Relaxed structures: Sc2CdGa

In Sc2CdGa, a fraction x of the Cd atoms was replaced by Li. Every composition used one cell of 12 atoms with 3 of these sites, and the atoms and the lattice relaxed.

Sc2CdGa (Immm), relaxed in r2SCAN:
{"group": "Immm", "cell": {"a": 4.85, "b": 4.852, "c": 6.861}, "sites": [["Cd", "2a", 0, 0, 0], ["Ga", "2c", 0, 0, 0.5], ["Sc", "4j", 0, 0.5, 0.25]]}

Sc2CdGa (Immm), relaxed in PBEsol:
{"group": "Immm", "cell": {"a": 4.805, "b": 4.806, "c": 6.797}, "sites": [["Cd", "2a", 0, 0, 0], ["Ga", "2c", 0, 0, 0.5], ["Sc", "4j", 0, 0.5, 0.25]]}

Sc2CdGa (Immm), relaxed in HSE06:
{"group": "Immm", "cell": {"a": 4.862, "b": 4.864, "c": 6.878}, "sites": [["Cd", "2a", 0, 0, 0], ["Ga", "2c", 0, 0, 0.5], ["Sc", "4j", 0, 0.5, 0.25]]}

Sc6LiCd2Ga3 (Immm), relaxed in PBEsol:
{"group": "Immm", "cell": {"a": 4.772, "b": 6.757, "c": 14.357}, "sites": [["Cd", "4i", 0, 0, 0.3345], ["Ga", "2d", 0, 0.5, 0], ["Ga", "4j", 0, 0.5, 0.3381], ["Li", "2a", 0, 0, 0], ["Sc", "4h", 0, 0.2539, 0.5], ["Sc", "8l", 0, 0.2474, 0.1657]]}

Sc6LiCd2Ga3 (Immm), relaxed in HSE06:
{"group": "Immm", "cell": {"a": 4.824, "b": 6.834, "c": 14.524}, "sites": [["Cd", "4i", 0, 0, 0.3348], ["Ga", "2d", 0, 0.5, 0], ["Ga", "4j", 0, 0.5, 0.3384], ["Li", "2a", 0, 0, 0], ["Sc", "4h", 0, 0.2542, 0.5], ["Sc", "8l", 0, 0.2472, 0.1656]]}

Sc6Li2CdGa3 (Immm), relaxed in PBEsol:
{"group": "Immm", "cell": {"a": 4.745, "b": 6.722, "c": 14.26}, "sites": [["Cd", "2c", 0, 0, 0.5], ["Ga", "2b", 0, 0.5, 0.5], ["Ga", "4j", 0, 0.5, 0.1712], ["Li", "4i", 0, 0, 0.1682], ["Sc", "4g", 0, 0.2455, 0], ["Sc", "8l", 0, 0.2516, 0.3323]]}

Sc6Li2CdGa3 (Immm), relaxed in HSE06:
{"group": "Immm", "cell": {"a": 4.792, "b": 6.799, "c": 14.417}, "sites": [["Cd", "2c", 0, 0, 0.5], ["Ga", "2b", 0, 0.5, 0.5], ["Ga", "4j", 0, 0.5, 0.172], ["Li", "4i", 0, 0, 0.1689], ["Sc", "4g", 0, 0.2459, 0], ["Sc", "8l", 0, 0.2514, 0.3322]]}

Sc2LiGa (I4/mmm), relaxed in r2SCAN:
{"group": "I4/mmm", "cell": {"a": 4.764, "c": 6.736}, "sites": [["Ga", "2b", 0, 0, 0.5], ["Li", "2a", 0, 0, 0], ["Sc", "4d", 0, 0.5, 0.25]]}

Sc2LiGa (started in I4/mmm), relaxed in PBEsol:
{"group": "Immm", "cell": {"a": 4.72, "b": 4.721, "c": 6.675}, "sites": [["Ga", "2c", 0, 0, 0.5], ["Li", "2a", 0, 0, 0], ["Sc", "4j", 0, 0.5, 0.25]]}

Sc2LiGa (I4/mmm), relaxed in HSE06:
{"group": "I4/mmm", "cell": {"a": 4.768, "c": 6.739}, "sites": [["Ga", "2b", 0, 0, 0.5], ["Li", "2a", 0, 0, 0], ["Sc", "4d", 0, 0.5, 0.25]]}
